Relaxed structures: CrSi2

A uniaxial stress strained CrSi2 along [0001]. Positive strain is tensile. The atoms and the rest of the lattice relaxed, so that the only stress is the imposed one.

CrSi2 (P6222), -1% uniaxial strain along [0001], relaxed in r2SCAN (VASP):
{"group": "P6_222", "cell": {"a": 4.376, "c": 6.253}, "sites": [["Cr", "3d", 0, 0.5, "1/6"], ["Si", "6j", 0.1662, 0.3324, 0.5]]}

CrSi2 (P6222), -1% uniaxial strain along [0001], relaxed in PBEsol (VASP):
{"group": "P6_222", "cell": {"a": 4.377, "c": 6.252}, "sites": [["Cr", "3d", 0, 0.5, "1/6"], ["Si", "6j", 0.1666, 0.3331, 0.5]]}

CrSi2 (P6222), -0.5% uniaxial strain along [0001], relaxed in r2SCAN (VASP):
{"group": "P6_222", "cell": {"a": 4.371, "c": 6.285}, "sites": [["Cr", "3d", 0, 0.5, "1/6"], ["Si", "6j", 0.1662, 0.3323, 0.5]]}

CrSi2 (P6222), -0.5% uniaxial strain along [0001], relaxed in PBEsol (VASP):
{"group": "P6_222", "cell": {"a": 4.372, "c": 6.284}, "sites": [["Cr", "3d", 0, 0.5, "1/6"], ["Si", "6j", 0.1665, 0.333, 0.5]]}

CrSi2 (P6222), +0.5% uniaxial strain along [0001], relaxed in r2SCAN (VASP):
{"group": "P6_222", "cell": {"a": 4.362, "c": 6.348}, "sites": [["Cr", "3d", 0, 0.5, "1/6"], ["Si", "6j", 0.1661, 0.3322, 0.5]]}

CrSi2 (P6222), +0.5% uniaxial strain along [0001], relaxed in PBEsol (VASP):
{"group": "P6_222", "cell": {"a": 4.362, "c": 6.347}, "sites": [["Cr", "3d", 0, 0.5, "1/6"], ["Si", "6j", 0.1664, 0.3328, 0.5]]}

CrSi2 (P6222), +1% uniaxial strain along [0001], relaxed in r2SCAN (VASP):
{"group": "P6_222", "cell": {"a": 4.357, "c": 6.379}, "sites": [["Cr", "3d", 0, 0.5, "1/6"], ["Si", "6j", 0.1661, 0.3321, 0.5]]}

CrSi2 (P6222), +1% uniaxial strain along [0001], other dimensions held, relaxed in r2SCAN (VASP):
{"group": "P6_222", "cell": {"a": 4.366, "c": 6.379}, "sites": [["Cr", "3d", 0, 0.5, "1/6"], ["Si", "6j", 0.1661, 0.3321, 0.5]]}

CrSi2 (P6222), +1% uniaxial strain along [0001], other dimensions held, relaxed in PBEsol (VASP):
{"group": "P6_222", "cell": {"a": 4.367, "c": 6.379}, "sites": [["Cr", "3d", 0, 0.5, "1/6"], ["Si", "6j", 0.1664, 0.3328, 0.5]]}
